Relaxed structures: Pb3Hg2S5

In Pb3Hg2S5, every Hg atom was replaced by Zn or Cd. Each began in the structure of Pb3Hg2S5, and the atoms and the lattice relaxed within its symmetry.

Pb3Hg2S5 (I4/mmm), unstable to distortion according to a learned potential, relaxed in PBEsol (our DFT code):
{"group": "I4/mmm", "cell": {"a": 4.126, "c": 27.853}, "sites": [["Hg", "4e", 0, 0, 0.2027], ["Pb", "2a", 0, 0, 0], ["Pb", "4e", 0, 0, 0.3937], ["S", "2b", 0, 0, 0.5], ["S", "4e", 0, 0, 0.1079], ["S", "4e", 0, 0, 0.2936]]}

Pb3Hg2S5 (I4/mmm), unstable to distortion according to a learned potential, relaxed in r2SCAN (our DFT code):
{"group": "I4/mmm", "cell": {"a": 4.191, "c": 28.066}, "sites": [["Hg", "4e", 0, 0, 0.2031], ["Pb", "2a", 0, 0, 0], ["Pb", "4e", 0, 0, 0.3929], ["S", "2b", 0, 0, 0.5], ["S", "4e", 0, 0, 0.1085], ["S", "4e", 0, 0, 0.2934]]}

Pb3Hg2S5 (I4/mmm), unstable to distortion according to a learned potential, relaxed in r2SCAN+rVV10 (our DFT code):
{"group": "I4/mmm", "cell": {"a": 4.16, "c": 27.967}, "sites": [["Hg", "4e", 0, 0, 0.2029], ["Pb", "2a", 0, 0, 0], ["Pb", "4e", 0, 0, 0.3932], ["S", "2b", 0, 0, 0.5], ["S", "4e", 0, 0, 0.1081], ["S", "4e", 0, 0, 0.2935]]}

Pb3Hg2S5 (I4/mmm), unstable to distortion according to a learned potential, relaxed in HISS+SOC (our DFT code):
{"group": "I4/mmm", "cell": {"a": 4.184, "c": 27.71}, "sites": [["Hg", "4e", 0, 0, 0.2031], ["Pb", "2a", 0, 0, 0], ["Pb", "4e", 0, 0, 0.3917], ["S", "2b", 0, 0, 0.5], ["S", "4e", 0, 0, 0.1102], ["S", "4e", 0, 0, 0.2925]]}

Pb3Hg2S5 (I4/mmm), unstable to distortion according to a learned potential, relaxed in LDA (CP2K):
{"group": "I4/mmm", "cell": {"a": 4.039, "c": 27.83}, "sites": [["Hg", "4e", 0, 0, 0.2026], ["Pb", "2a", 0, 0, 0], ["Pb", "4e", 0, 0, 0.3954], ["S", "2b", 0, 0, 0.5], ["S", "4e", 0, 0, 0.1059], ["S", "4e", 0, 0, 0.2953]]}

Pb3Zn2S5 (I4/mmm), unstable to distortion according to a learned potential, relaxed in PBEsol (our DFT code):
{"group": "I4/mmm", "cell": {"a": 4.073, "c": 26.988}, "sites": [["Pb", "2a", 0, 0, 0], ["Pb", "4e", 0, 0, 0.3895], ["S", "2b", 0, 0, 0.5], ["S", "4e", 0, 0, 0.1166], ["S", "4e", 0, 0, 0.2894], ["Zn", "4e", 0, 0, 0.2049]]}

Pb3Zn2S5 (I4/mmm), unstable to distortion according to a learned potential, relaxed in r2SCAN (our DFT code):
{"group": "I4/mmm", "cell": {"a": 4.129, "c": 27.26}, "sites": [["Pb", "2a", 0, 0, 0], ["Pb", "4e", 0, 0, 0.3881], ["S", "2b", 0, 0, 0.5], ["S", "4e", 0, 0, 0.118], ["S", "4e", 0, 0, 0.2891], ["Zn", "4e", 0, 0, 0.2054]]}

Pb3Zn2S5 (I4/mmm), unstable to distortion according to a learned potential, relaxed in r2SCAN+rVV10 (our DFT code):
{"group": "I4/mmm", "cell": {"a": 4.101, "c": 27.13}, "sites": [["Pb", "2a", 0, 0, 0], ["Pb", "4e", 0, 0, 0.3888], ["S", "2b", 0, 0, 0.5], ["S", "4e", 0, 0, 0.1172], ["S", "4e", 0, 0, 0.2894], ["Zn", "4e", 0, 0, 0.2052]]}

Pb3Zn2S5 (I4/mmm), unstable to distortion according to a learned potential, relaxed in HISS+SOC (our DFT code):
{"group": "I4/mmm", "cell": {"a": 4.111, "c": 27.187}, "sites": [["Pb", "2a", 0, 0, 0], ["Pb", "4e", 0, 0, 0.3875], ["S", "2b", 0, 0, 0.5], ["S", "4e", 0, 0, 0.1182], ["S", "4e", 0, 0, 0.2893], ["Zn", "4e", 0, 0, 0.2054]]}

Pb3Zn2S5 (I4/mmm), unstable to distortion according to a learned potential, relaxed in LDA (CP2K):
{"group": "I4/mmm", "cell": {"a": 4.002, "c": 26.732}, "sites": [["Pb", "2a", 0, 0, 0], ["Pb", "4e", 0, 0, 0.3905], ["S", "2b", 0, 0, 0.5], ["S", "4e", 0, 0, 0.1156], ["S", "4e", 0, 0, 0.2901], ["Zn", "4e", 0, 0, 0.2046]]}

Pb3Cd2S5 (I4/mmm), unstable to distortion according to a learned potential, relaxed in PBEsol (our DFT code):
{"group": "I4/mmm", "cell": {"a": 4.091, "c": 28.039}, "sites": [["Cd", "4e", 0, 0, 0.2028], ["Pb", "2a", 0, 0, 0], ["Pb", "4e", 0, 0, 0.3942], ["S", "2b", 0, 0, 0.5], ["S", "4e", 0, 0, 0.1085], ["S", "4e", 0, 0, 0.294]]}

Pb3Cd2S5 (I4/mmm), unstable to distortion according to a learned potential, relaxed in r2SCAN (our DFT code):
{"group": "I4/mmm", "cell": {"a": 4.14, "c": 28.366}, "sites": [["Cd", "4e", 0, 0, 0.2032], ["Pb", "2a", 0, 0, 0], ["Pb", "4e", 0, 0, 0.3936], ["S", "2b", 0, 0, 0.5], ["S", "4e", 0, 0, 0.1091], ["S", "4e", 0, 0, 0.294]]}

Pb3Cd2S5 (I4/mmm), unstable to distortion according to a learned potential, relaxed in r2SCAN+rVV10 (our DFT code):
{"group": "I4/mmm", "cell": {"a": 4.115, "c": 28.231}, "sites": [["Cd", "4e", 0, 0, 0.203], ["Pb", "2a", 0, 0, 0], ["Pb", "4e", 0, 0, 0.394], ["S", "2b", 0, 0, 0.5], ["S", "4e", 0, 0, 0.1087], ["S", "4e", 0, 0, 0.2941]]}

Pb3Cd2S5 (I4/mmm), unstable to distortion according to a learned potential, relaxed in HISS+SOC (our DFT code):
{"group": "I4/mmm", "cell": {"a": 4.118, "c": 28.214}, "sites": [["Cd", "4e", 0, 0, 0.2032], ["Pb", "2a", 0, 0, 0], ["Pb", "4e", 0, 0, 0.3932], ["S", "2b", 0, 0, 0.5], ["S", "4e", 0, 0, 0.1095], ["S", "4e", 0, 0, 0.294]]}

Pb3Cd2S5 (I4/mmm), unstable to distortion according to a learned potential, relaxed in LDA (CP2K):
{"group": "I4/mmm", "cell": {"a": 4.033, "c": 27.835}, "sites": [["Cd", "4e", 0, 0, 0.2023], ["Pb", "2a", 0, 0, 0], ["Pb", "4e", 0, 0, 0.3953], ["S", "2b", 0, 0, 0.5], ["S", "4e", 0, 0, 0.107], ["S", "4e", 0, 0, 0.2948]]}
